Crystal record: MoRh3Pt4 (I4/mmm)

This crystal was built from MoCo3Ni4 (I4/mmm) by replacing Ni by Pt, then replacing Co by Rh.

The geometry is from r2SCAN (VASP, 450 eV cutoff) under symmetry constraints. Values from the machine-learned potential PET-OMat-S and LAK (VASP) follow a separate relaxation.

Computing times, on virtual CPUs of a shared AMD EPYC server
Method | k-points | One run
r2SCAN (VASP) | 10×10×10 | 2.8 min on 8 CPUs
LAK (VASP) | 10×10×10 | 2.1 min on 12 CPUs
PET-OMat-S | n/a | under 1 s on 1 CPU
One run is the wall time to compute the 8-atom cell from scratch, at fixed geometry with those k-points, plus any analysis of its bands, orbitals and charges, which differs between methods.

Optical values are for the mean permittivity over polarisations, from direct transitions, broadened by 0.1 eV or more, and lack excitons, local fields and phonons. They have a k-mesh of their own (14×14×14), which can leave them a few per cent off. Free electrons have Gaussian fillings of 0.2 eV here, and an assumed damping of 0.1 eV. In tests on known metals, the reflectance of orange or red light was typically 5 points off, but up to 30 in coloured ones such as copper and gold. In tests on known crystals, the index and extinction at 193 nm were typically 0.1 off, and at times 0.6. The density of states is a broadened average over interpolated bands, and can be 20% or more from the value at the Fermi level itself.

Tetragonal, I4/mmm (No. 139), with a = 3.885 Å, c = 15.601 Å
Rh 2b (0, 0, 1/2), 4e (0, 0, 0.2543)
Pt 8g (0, 1/2, 0.1224)
Mo 2a (0, 0, 0)

At 0 K, PET-OMat-S finds no imaginary vibration in a supercell of 32 atoms.

Property | Method and value
Formation energy (eV/atom) | r2SCAN gives −0.159, PET-OMat-S gives −0.157, LAK gives −0.165
Volume per atom (Å³) | r2SCAN gives 14.71, PET-OMat-S gives 14.96, LAK gives 15.37
Reflectance at 589 nm (%) | r2SCAN gives 72.8
Refractive index at 589 nm | r2SCAN gives 2.97
Extinction coefficient at 193 nm | r2SCAN gives 1.90
Bulk modulus (GPa) | PET-OMat-S gives 244
Density of states at E_F (states/eV per atom) | r2SCAN gives 1.21, LAK gives 1.24

It has no band gap in r2SCAN, and the states at the Fermi level are mainly Rh d and Pt d.